CoSnBr6 (R-3)

This crystal was derived from CoSnF6 (R-3) by replacing F by Br.

How was it computed?
Structure relaxed by r2SCAN in the program VASP. Also run on that structure: G0W0@r2SCAN (VASP). Relaxed separately: PBEsol (VASP).

Computing times, on virtual CPUs of a shared Intel Xeon server
Method | k-points | One run
r2SCAN (VASP) | 5×5×5 | 5.2 min on 16 CPUs
PBEsol (VASP) | 5×5×5 | 3.2 min on 6 CPUs
r2SCAN (VASP, second run) | 5×5×5 | 17 min on 4 CPUs
HSE06 (VASP) | 3×3×3 | 9.4 min on 16 CPUs
MN15 (VASP) | 3×3×3 | 32 min on 16 CPUs
G0W0@r2SCAN (VASP) | 3×3×3 | 41 min on 16 CPUs
One run is the wall time to compute the 8-atom cell from scratch, at fixed geometry with those k-points, plus any analysis of its bands, orbitals and charges, which differs between methods. Semilocal runs correct the energies, forces and stresses of HSE06 (VASP) for a coarse k-mesh, and a single run's time leaves them out.

The G0W0@r2SCAN gap is rough, as its basis and k-mesh aren't fully converged. The formation energy's elemental references include the Br2 molecule. The spins were started parallel, and another order may lie lower.

Where are the atoms?
{"space_group": "R-3 (No. 148, hexagonal axes)", "abc_angstrom": [6.577, 6.577, 17.703], "angles": [90, 90, 120], "sites": [["Br", "18f", 0.343, 0.004, 0.2516], ["Co", "3a", 0, 0, 0], ["Sn", "3b", 0, 0, 0.5]]}

What does the calculation predict?
Property | r2SCAN | G0W0@r2SCAN | PBEsol
Band gap (eV) | 1.18 | 1.67 | 0.00
Formation energy (eV/atom) | −0.763 | n/a | −0.590
Spin moment per atom (μB) | 0.38 | n/a | 0.37
Volume per atom (Å³) | 27.63 | n/a | 26.37
Bulk modulus (GPa) | 28 | n/a | 26

In r2SCAN the valence edge is mainly Co d and Br p; the conduction edge is mainly Co d and Br p. MN15 typically makes a semiconductor's gap 1.1 eV too wide. The hybrid MN15 in the program VASP disagrees on the band gap, giving 3.54 eV. N12 in the program VASP disagrees on the formation energy, giving −0.396 eV/atom. evGW0@r2SCAN in the program VASP has no result, as it needs a gap in the underlying bands, and they have none. PBEsol+DMFT in the program w2dynamics has no result, as its Monte Carlo chains stayed in different states.